Tetragonal Gd2Si3N4O3 from first principles

The starting structure is that of Y2Si3N4O3 (P-421m), with Y replaced by Gd.

Method
VASP relaxed the atoms and the lattice in PBE+U, with PBE PAW potentials (N, O, Si, Gd), a 520 eV cutoff, Gaussian smearing of 0.05 eV, U = 6 eV on Gd f and 3×3×5 k-points along the computed cell's own vectors. The spins are collinear and spin–orbit coupling is left out, so no moment has an orbital part. An atom's moment is the part within a sphere round it, so the atoms' moments needn't add up to the cell's. In a test, a search of spin orders like the one below ended with antiparallel spins for three in four known antiferromagnets, and with parallel ones for seven in eight ferromagnets.

Computing times, on virtual CPUs of a shared server
Method | k-points | Work | Runs | Total CPU time
PBE+U (VASP) | 3×3×5 | 1 cell of 24 atoms, relaxed | 4 | 96 min
A total includes any relaxation, mostly from another method's geometry, and further runs for band edges, spin states, other properties or references, whose cells and meshes can differ.

The PBE+U formation energy is against the pure elements, each relaxed by the same method. It includes the fitted corrections of Wang et al. (2021) that the Materials Project uses: −0.361 eV for each N and −0.687 eV for each O. In a test on known compounds, such values lay typically 0.05 eV per atom from measured enthalpies, and over 0.18 in one case of ten. It doesn't show whether the crystal is stable against other compounds.

Results
Net spin moment of the 24-atom cell: PBE+U gives 28.00 μB
Formation energy: PBE+U gives −2.356 eV/atom
Volume: PBE+U gives 12.33 Å³ per atom

In PBE+U the state given has parallel spins, and a gap at the computed k-points. Its spins started with sizes of 7 μB on Gd. The crystal was first relaxed from a start with parallel spins, and two other patterns of signs were then tried at that geometry. The first state is the one given. The nearest other had antiparallel spins that cancel, and lay within 1 meV per atom of Gd of it, above or below. So small a difference leaves the true order open. The relaxation kept the symmetry of the atoms and their starting spins. Any distortions of under 0.02 Å were then averaged out.

Structure
The crystal is tetragonal, P-421m (No. 113), with a = 7.691 Å, c = 5.001 Å. These and the sites are of the conventional cell, and the computed one has 24 atoms.

Element | Site | Position | Spin moment in PBE+U (μB)
N | 8f | 0.1680, 0.0768, 0.2035 | −0.02
O | 4e | 0.1319, 0.6319, 0.2773 | −0.02
O | 2c | 1/2, 0, 0.1779 | −0.01
Si | 4e | 0.3547, 0.1453, 0.0531 | 0.00
Si | 2a | 0, 0, 0 | 0.00
Gd | 4e | 0.1706, 0.3294, 0.4964 | 6.85